Relaxed structures: K2FeCuC6N6

One point defect at a time was put into K2FeCuC6N6: Cu-on-N antisite (site 1 of 3); N vacancy (site 3 of 3); K vacancy. The perfect cell has 32 atoms. Its lattice was held, and the atoms relaxed.

K2FeCuC6N6 (P-1), spin-polarized, relaxed in PBEsol:
{"group": "P-1", "cell": {"a": 6.758, "b": 6.954, "c": 7.011, "alpha": 62.13, "beta": 62.01, "gamma": 89.04}, "sites": [["C", "2i", 0.2895, 0.3829, 0.3443], ["C", "2i", 0.3252, 0.2902, 0.0105], ["C", "2i", 0.3317, 0.706, 0.9224], ["Cu", "1a", 0, 0, 0], ["Fe", "1e", 0.5, 0.5, 0], ["K", "2i", 0.2622, 0.7736, 0.4553], ["N", "2i", 0.155, 0.3123, 0.5601], ["N", "2i", 0.2176, 0.1505, 0.0213], ["N", "2i", 0.2313, 0.8434, 0.8706]]}

A neutral N vacancy (site 3 of 3) in K2FeCuC6N6 (P-1), 32-atom cell, spin-polarized, relaxed in PBEsol:
31
Lattice="-3.243 -3.4447 5.2877 3.6025 3.3065 5.2924 -7.0605 6.7609 -0.1949" pbc="T T T"
Fe -3.552 3.333 -0.026
C -3.738 2.967 1.791
N -3.846 2.732 2.939
K -3.592 -0.051 2.962
C 0.456 0.694 3.656
N -8.681 4.521 4.164
C -7.944 5.397 4.412
N -1.772 4.36 4.459
C -1.063 5.233 4.816
C -5.373 5.644 4.917
Cu -3.41 3.279 5.033
N -4.481 4.889 4.966
Fe 0.234 0.056 5.101
N -4.452 -2.067 5.158
C -5.35 -1.303 5.191
N -2.301 8.579 5.207
C -1.288 1.107 5.322
C -1.394 7.827 5.277
N -2.247 1.773 5.407
C -5.668 1.308 5.631
N -4.954 2.221 5.85
C 1.278 1.336 6.007
N 1.916 2.086 6.642
C -7.168 6.169 6.902
K -3.295 6.726 7.419
K -3.458 -0.192 7.497
N -2.941 3.976 7.622
K -6.209 3.278 8.137
N -7.245 5.977 8.058
C -3.022 3.634 8.745
Cu -6.615 6.622 9.858

A neutral K vacancy in K2FeCuC6N6 (P-1), 32-atom cell, spin-polarized, relaxed in PBEsol:
31
Lattice="-3.243 -3.4447 5.2877 3.6025 3.3065 5.2924 -7.0605 6.7609 -0.1949" pbc="T T T"
C -2.167 2.142 0.02
N -1.338 1.329 0.177
C -3.899 3.337 1.674
N -6.125 6.529 2.244
K -3.149 0.431 2.568
K -3.365 6.664 2.597
N -4.194 3.276 2.81
C -6.488 6.637 3.355
N -9.029 4.521 4.512
N -2.042 4.666 4.649
C -8.223 5.322 4.81
C -1.161 5.421 4.828
N -2.074 1.949 4.955
Fe -6.739 -0.013 5.135
C -1.231 1.157 5.153
Cu -3.302 3.374 5.316
Fe 0.103 -0.126 5.368
C -5.563 5.435 5.408
C -5.472 1.294 5.502
N -4.614 4.767 5.596
C 1.343 1.199 5.687
N -4.661 2.1 5.765
N 2.195 1.977 5.932
C -0.264 -0.339 7.195
N -2.45 3.69 7.488
K -3.361 6.841 7.599
N -0.394 -0.556 8.339
C -2.724 3.495 8.614
N -5.501 5.14 10.065
C -4.535 4.491 10.22
Cu 0.246 -0.224 10.418
